Relaxed structures: TaSbSe5

Hydrostatic pressure was applied to TaSbSe5. The atoms and the lattice relaxed at each pressure.

TaSbSe5 (Pm), unstable to distortion according to a learned potential, relaxed in PBE+D3(BJ) (VASP):
{"group": "Pm", "cell": {"a": 6.249, "b": 3.864, "c": 9.458, "beta": 96.39}, "sites": [["Sb", "1a", 0.3285, 0, 0.8364], ["Se", "1a", 0.2457, 0, 0.1295], ["Se", "1a", 0.3614, 0, 0.3876], ["Se", "1a", 0.7193, 0, 0.9635], ["Se", "1b", 0.3459, 0.5, 0.6486], ["Se", "1b", 0.8573, 0.5, 0.3158], ["Ta", "1a", 0.6418, 0, 0.2185]]}

TaSbSe5 (Pm), at 1 GPa, relaxed in PBE+D3(BJ) (VASP):
{"group": "Pm", "cell": {"a": 5.775, "b": 3.926, "c": 8.932, "beta": 99.61}, "sites": [["Sb", "1a", 0.3989, 0, 0.1643], ["Se", "1a", 0.2364, 0, 0.8711], ["Se", "1a", 0.2785, 0, 0.5756], ["Se", "1a", 0.8002, 0, 0.0679], ["Se", "1b", 0.3504, 0.5, 0.3557], ["Se", "1b", 0.8049, 0.5, 0.6798], ["Ta", "1a", 0.6308, 0, 0.7857]]}

TaSbSe5 (Pm), at 2 GPa, relaxed in PBE+D3(BJ) (VASP):
{"group": "Pm", "cell": {"a": 5.37, "b": 3.953, "c": 8.949, "beta": 100.11}, "sites": [["Sb", "1a", 0.3654, 0, 0.1678], ["Se", "1a", 0.2378, 0, 0.8702], ["Se", "1a", 0.2811, 0, 0.5726], ["Se", "1a", 0.8069, 0, 0.0736], ["Se", "1b", 0.3304, 0.5, 0.3632], ["Se", "1b", 0.8116, 0.5, 0.6645], ["Ta", "1a", 0.6668, 0, 0.7881]]}
